Tetragonal Mo2IrSi3 from first principles

Mo2IrSi3 was modelled from Ru2IrSi3 (P4/mmm; itself made from RuSi by substitution) by replacing Ru by Mo.

r2SCAN: meta-GGA DFT (our DFT code), gave the structure
HSE06: hybrid DFT (our DFT code), relaxed for itself
PBEsol: plane-wave DFT (our DFT code), relaxed for itself
MACE-MPA-0: machine-learned potential, relaxed for itself

Computing times, on virtual CPUs of a shared AMD EPYC server
Method | k-points | One run
r2SCAN (our DFT code) | 14×14×5 | 47 s on 1 CPU
PBEsol (our DFT code) | 14×14×5 | 32 s on 1 CPU
LAK (VASP) | 14×14×5 | not given
r2SCAN-L (VASP) | 14×14×5 | not given
HSE06 (our DFT code) | 11×11×4 | 47 s on 4 CPUs
MACE-MPA-0 | n/a | under 1 s on 1 CPU
PBEsol+DMFT (w2dynamics) | 16×16×6 | not given
One run is the wall time to compute the 6-atom cell from scratch, at fixed geometry with those k-points, plus any analysis of its bands, orbitals and charges, which differs between methods. DMFT's k-points and times are for primitive cells, which can have fewer atoms, and one run covers its bands and all the iterations of its loop.

HSE06 tends to make a metal's bands too wide and its moments too large, so a GGA is often nearer to measurement. The density of states is a broadened average over interpolated bands, and can be 20% or more from the value at the Fermi level itself.

{"space_group": "P4/mmm (No. 123)", "abc_angstrom": [2.999, 2.999, 9.015], "angles": [90, 90, 90], "sites": [["Si", "1c", 0.5, 0.5, 0], ["Si", "2h", 0.5, 0.5, 0.3284], ["Mo", "2g", 0, 0, 0.1674], ["Ir", "1b", 0, 0, 0.5]]}

At 0 K, r2SCAN finds no imaginary vibration at the zone centre, though MACE-MPA-0 finds it unstable, with imaginary vibration at the zone centre (down to 56i cm⁻¹).

Property | r2SCAN | HSE06 | PBEsol | MACE-MPA-0
Formation energy (eV/atom) | −0.203 | −0.242 | −0.329 | −0.236
Volume per atom (Å³) | 13.52 | 13.37 | 13.42 | 13.63
Bulk modulus (GPa) | n/a | 253 | 244 | 218
Density of states at E_F (states/eV per atom) | 0.58 | 0.50 | 0.61 | n/a
Shear modulus (GPa) | n/a | n/a | 63 | 37
Debye temperature from elasticity (K) | n/a | n/a | 362 | 281
Highest phonon at Γ (cm⁻¹) | 369 | 382 | 374 | 300

It has no band gap in r2SCAN, and the states at the Fermi level are mainly Mo d. It has none in HSE06 either. Dynamical mean-field theory (PBEsol+DMFT in w2dynamics; U = 3.2 eV and J = 0.53 eV on Mo d) describes the paramagnet at 600 K. Such results depend on U and J. The paramagnet is a Fermi liquid. It has a mass enhancement of 1.1 and no large unscreened d moment.